H5P3O10 (P-1)

H5P3O10 was derived from H5As3O10 (P-1) by replacing As by P.

Structure relaxed by r2SCAN+D3(BJ) in the program VASP. Also run on that structure: the hybrid PBE0@PBE (GPAW). Relaxed separately: rev-vdW-DF2 (VASP).

Computing times, on virtual CPUs of a shared Intel Xeon server
Method | k-points | One run
r2SCAN+D3(BJ) (VASP) | 5×4×3 | not given
rev-vdW-DF2 (VASP) | 5×4×3 | not given
r2SCAN (VASP) | 5×4×3 | not given
PBE0@PBE (GPAW) | 3×3×2 | 2.1 min on 4 CPUs
One run is the wall time to compute the 18-atom cell from scratch, at fixed geometry with those k-points, plus any analysis of its bands, orbitals and charges, which differs between methods.

The formation energy's elemental references include orthorhombic P.

Property | r2SCAN+D3(BJ) | PBE0@PBE | rev-vdW-DF2
Band gap (eV) | 6.49 | 8.67 | 5.41
Formation energy (eV/atom) | −1.776 | n/a | −1.691
Volume per atom (Å³) | 8.89 | n/a | 9.16
Harmonic-mean electron mass (m_e) | 0.524 | n/a | 0.540

In r2SCAN+D3(BJ) the valence edge is mainly O p; the conduction edge is mainly O s and P s.

At 0 K, the machine-learned potential MACE-MPA-0+D3(BJ) finds it unstable, with imaginary vibration at the zone centre (down to 379i cm⁻¹).

The crystal is triclinic (P-1). Its primitive cell in fractional coordinates:
a, b, c = 4.394, 5.507, 6.882 Å; α, β, γ = 99.85°, 98.32°, 97.91°
H 0.8205 0.856 0.1097
H 0.1795 0.144 0.8903
H 0 0.5 0
H 0.4736 0.8099 0.3388
H 0.5264 0.1901 0.6612
O 0.9967 0.2967 0.038
O 0.7253 0.9769 0.1995
O 0.2747 0.0231 0.8005
O 0.6779 0.4278 0.2904
O 0.8123 0.7354 0.6032
O 0.1877 0.2646 0.3968
O 0.6701 0.3023 0.6078
O 0.3299 0.6977 0.3922
O 0.3221 0.5722 0.7096
O 0.0033 0.7033 0.962
P 0.5 0.5 0.5
P 0.9024 0.2495 0.2348
P 0.0976 0.7505 0.7652